Crystal record: Mn6InO8 (R-3m)

The starting structure is that of Cu6InO8 (R-3m), with Cu replaced by Mn.

Method
VASP relaxed the atoms and the lattice in PBE+U, with PBE PAW potentials (O, Mn_pv, In_d), a 520 eV cutoff, Gaussian smearing of 0.05 eV, U = 3.9 eV on Mn d and 4×4×4 k-points along the computed cell's own vectors. r2SCAN was run once at that geometry, with no U, from the same starting spins. The spins are collinear and spin–orbit coupling is left out, so no moment has an orbital part. An atom's moment is the part within a sphere round it, so the atoms' moments needn't add up to the cell's. In a test, such moments on V to Ni lay typically 0.2 to 0.4 μB from measured ordered moments. In a test, a search of spin orders like the one below ended with antiparallel spins for three in four known antiferromagnets, and with parallel ones for seven in eight ferromagnets.

Computing times, on virtual CPUs of a shared Intel Xeon server
Method | k-points | Work | Runs | Total CPU time
PBE+U (VASP) | 4×4×4 | 1 cell of 15 atoms, relaxed | 9 | 2 h
r2SCAN (VASP) | 4×4×4 | 1 cell of 15 atoms, fixed geometry | 1 | 32 min
A total includes any relaxation, mostly from another method's geometry, and further runs for band edges, spin states, other properties or references, whose cells and meshes can differ.

The relaxed crystal lies within 0.1 Å of the higher symmetry Fm-3m. In a test of crystals so near a higher symmetry, about one in twenty had stopped over 1 meV per atom short of its minimum. In a metal, r2SCAN tends to overstate moments. The PBE+U formation energy is against the pure elements, each relaxed by the same method but with no U on Mn. It includes the fitted corrections of Wang et al. (2021) that the Materials Project uses: −0.687 eV for each O and −1.668 eV for each Mn. In a test on known compounds, such values lay typically 0.05 eV per atom from measured enthalpies, and over 0.18 in one case of ten. It doesn't show whether the crystal is stable against other compounds.

Structure
The crystal is trigonal (R-3m). Its 15-atom cell in JSON:
{"lattice_angstrom": [[3.4403, 1.9863, 5.5784], [-3.4403, 1.9863, 5.5784], [0.0, -3.9725, 5.5784]], "species": ["O", "O", "O", "O", "O", "O", "O", "O", "Mn", "Mn", "Mn", "Mn", "Mn", "Mn", "In"], "fractional": [[0.8547, 0.8547, 0.425], [0.8547, 0.425, 0.8547], [0.8626, 0.8626, 0.8626], [0.1453, 0.575, 0.1453], [0.425, 0.8547, 0.8547], [0.575, 0.1453, 0.1453], [0.1453, 0.1453, 0.575], [0.1374, 0.1374, 0.1374], [0.5, 0.0, 0.5], [0.5, 0.0, 0.0], [0.5, 0.5, 0.0], [0.0, 0.5, 0.0], [0.0, 0.5, 0.5], [0.0, 0.0, 0.5], [0.0, 0.0, 0.0]]}

Spin moments in μB, in the same order of atoms:
PBE+U: −0.05 −0.05 −0.02 −0.05 −0.05 −0.05 −0.05 −0.02 4.30 4.44 4.30 4.44 4.30 4.44 0.07
r2SCAN: 0.01 0.01 0.03 0.01 0.01 0.01 0.01 0.03 4.08 4.28 4.08 4.28 4.08 4.28 0.07

Results
Property | Method and value
Net spin moment of the 15-atom cell | PBE+U gives 27.00 μB, r2SCAN gives 26.40 μB
Formation energy | PBE+U gives −1.746 eV/atom
Volume | PBE+U gives 15.25 Å³ per atom

In PBE+U the state given has parallel spins, and no gap or one of under 0.1 eV. Its spins started with sizes of 5 μB on Mn. The crystal was first relaxed from a start with parallel spins, and two other patterns of signs were then tried at that geometry. The first state is the one given. The nearest other had antiparallel spins that don't cancel, with a net moment of 17.30 μB for this cell, and lay 11 meV per atom of Mn above it. An order that wasn't tried may lie lower. The relaxation kept the symmetry of the atoms and their starting spins. Any distortions of under 0.02 Å were then averaged out. r2SCAN reached another spin state than PBE+U did.